Crystal record: BaCaAl4Ga4 (Cmmm)

BaCaAl4Ga4 was modelled from BaSrAl8 (Cmmm; itself made from SrAl4 by substitution) by replacing Sr by Ca, then replacing 50% of the Al by Ga in an ordered pattern.

How was it computed?
PBE: plane-wave DFT (GPAW), gave the structure
MACE-MPA-0: machine-learned potential, relaxed for itself

Computing times, on virtual CPUs of a shared server
Method | k-points | One run
PBE (GPAW) | 6×6×5 | 2.9 min on 2 CPUs
rSCAN (GPAW) | 6×6×5 | 4.4 min on 4 CPUs
MACE-MPA-0 | n/a | under 1 s on 1 CPU
One run is the wall time to compute the 10-atom cell from scratch, at fixed geometry with those k-points, plus any analysis of its bands, orbitals and charges, which differs between methods.

The density of states is a broadened average over interpolated bands, and can be 20% or more from the value at the Fermi level itself.

Where are the atoms?
The crystal is orthorhombic (Cmmm). Its primitive cell in extended XYZ format, in Å:
10
Lattice="3.1294 -5.5909 0 3.1294 5.5909 0 0 0 6.2544" pbc="T T T"
Al 1.565 2.795 4.675
Al 1.565 -2.795 4.675
Al 1.565 -2.795 1.579
Al 1.565 2.795 1.579
Ga 3.129 1.296 0
Ga 3.129 -1.296 0
Ga 3.129 -4.296 3.127
Ga 3.129 4.296 3.127
Ca 3.129 0 3.127
Ba 0 0 0

What is known of its stability?
At 0 K, MACE-MPA-0 finds no imaginary vibration in a supercell of 80 atoms.

What does the calculation predict?
Property | Method and value
Formation energy (eV/atom) | PBE gives −0.331, MACE-MPA-0 gives −0.356
Volume per atom (Å³) | PBE gives 21.89, MACE-MPA-0 gives 21.59
Bulk modulus (GPa) | MACE-MPA-0 gives 49
Density of states within 0.4 eV of E_F (states/eV per atom) | PBE gives 0.30

It has no band gap in PBE.